In3Al2N3Sb2 (R3m)

This crystal was built from In3Al2As3Sb2 (R3m; itself made from InAs by substitution) by replacing As by N.

Structure relaxed by r2SCAN in our DFT code. Relaxed separately: the hybrid HSE06 (our DFT code), PBEsol (our DFT code) and the machine-learned potential PET-OMat-S.

Computing times, on virtual CPUs of a shared AMD EPYC server
Method | k-points | One run
r2SCAN (our DFT code) | 10×10×10 | 4 min on 1 CPU
PBEsol (our DFT code) | 10×10×10 | 2.7 min on 1 CPU
r2SCAN+D3(BJ)-ATM+SOC (our DFT code) | 10×10×10 | 4.6 min on 4 CPUs
HLE17 (VASP) | 10×10×10 | not given
HSE06 (our DFT code) | 10×10×10 | 1.9 min on 16 CPUs
HISS (our DFT code) | 10×10×10 | 1.9 min on 16 CPUs
PET-OMat-S | n/a | under 1 s on 1 CPU
One run is the wall time to compute the 10-atom cell from scratch, at fixed geometry with those k-points, plus any analysis of its bands, orbitals and charges, which differs between methods.

An atom moved by 1.2 Å as the cell relaxed, so its bonds may not be those that it was built with. The cell's proportions changed by 38% as it relaxed. A machine-learned potential finds that this structure, once disturbed, distorts and gains at least 9 meV per atom. HSE06 tends to make a metal's bands too wide and its moments too large, so a GGA is often nearer to measurement. The density of states is a broadened average over interpolated bands, and can be 20% or more from the value at the Fermi level itself.

The crystal is trigonal (R3m). Its primitive cell in POSCAR format:
In3Al2N3Sb2
1.0
0 1.7246 -2.9871
0 -3.4492 0
-19.1463 0 1.9914
Al N In Sb
2 3 3 2
Direct
0.2933 0.6466 0.9399
0.1144 0.0572 0.1715
0.2308 0.6154 0.8462
0.5649 0.7825 0.3474
0.7936 0.3968 0.1905
0.5315 0.2657 0.7972
0.6453 0.8226 0.4679
0.8749 0.4374 0.3123
0.0174 0.0087 0.0261
0.434 0.217 0.651

At 0 K, r2SCAN finds no imaginary vibration at the zone centre, though PET-OMat-S finds almost no stiffness against one strain.

Formation energy (eV/atom): r2SCAN gives −0.115, HSE06 gives −0.019, PBEsol gives −0.057, PET-OMat-S gives −0.052
Volume per atom (Å³): r2SCAN gives 19.73, HSE06 gives 19.50, PBEsol gives 19.03, PET-OMat-S gives 19.92
Density of states at E_F (states/eV per atom): r2SCAN gives 0.17, HSE06 gives 0.15, PBEsol gives 0.26
Highest phonon at Γ (cm⁻¹): r2SCAN gives 789, PBEsol gives 764, PET-OMat-S gives 784

It has no band gap in r2SCAN. It has none in HSE06 or HISS either.